Computed properties of Ag2BaFeV2O8 (P-3m1)

Ag2BaFeV2O8 was modelled from Na2BaFeV2O8 (P-3m1) by replacing Na by Ag.

Method
r2SCAN: meta-GGA DFT (VASP), gave the structure
PBEsol: plane-wave DFT (VASP), relaxed for itself
MACE-MPA-0: machine-learned potential, relaxed for itself

Computing times, on virtual CPUs of a shared Intel Xeon server
Method | k-points | One run
r2SCAN (VASP) | 6×6×4 | not given
r2SCAN (GPAW) | 6×6×4 | 12 min on 8 CPUs
PBEsol (VASP) | 6×6×4 | not given
MGGAC (VASP) | 6×6×4 | not given
HSE06 (VASP) | 4×4×2 | not given
MACE-MPA-0 | n/a | under 1 s on 1 CPU
PBEsol+DMFT (w2dynamics) | 8×8×6 | not given
One run is the wall time to compute the 14-atom cell from scratch, at fixed geometry with those k-points, plus any analysis of its bands, orbitals and charges, which differs between methods. DMFT's k-points and times are for primitive cells, which can have fewer atoms, and one run covers its bands and all the iterations of its loop.

A machine-learned potential finds that this structure, once disturbed, distorts and gains at least 31 meV per atom. r2SCAN often misses the gap of magnetic compounds like this one. The density of states is a broadened average over interpolated bands, and can be 20% or more from the value at the Fermi level itself. The spins were started parallel, and another order may lie lower.

Structure
The crystal is trigonal, P-3m1 (No. 164), with a = 5.614 Å, c = 6.973 Å. Its sites are O 2d (1/3, 2/3, 0.009), 6i (1/3, 0.1667, 0.323); Ag 2d (1/3, 2/3, 0.340); V 2d (2/3, 1/3, 0.235); Fe 1b (0, 0, 1/2); Ba 1a (0, 0, 0).

Stability
At 0 K, MACE-MPA-0 finds it unstable, with imaginary vibration at the zone centre (down to 137i cm⁻¹).

Properties
Property | Method and value
Formation energy (eV/atom) | r2SCAN gives −2.096, PBEsol gives −1.875
Spin moment per atom (μB) | r2SCAN gives 0.29, PBEsol gives 0.29
Volume per atom (Å³) | r2SCAN gives 13.60, PBEsol gives 13.27, MACE-MPA-0 gives 14.64
Density of states within 0.4 eV of E_F (states/eV per atom) | r2SCAN gives 0.21, PBEsol gives 0.25

It has no band gap in r2SCAN, and the states at the Fermi level are mainly Fe d and V d. Dynamical mean-field theory (PBEsol+DMFT in w2dynamics; U = 7.2 eV and J = 0.82 eV on Fe d; U = 5.8 eV and J = 0.64 eV on V d; a static U of 8 eV on O p) describes the paramagnet at 600 K. Such results depend on U and J, and a gap is typically 0.6 eV off. The paramagnet is an insulator, whose states are 92% V and Fe d just below the gap and 75% just above. It has a gap of about 1.2 eV and unscreened d moments of up to 3.8 μB.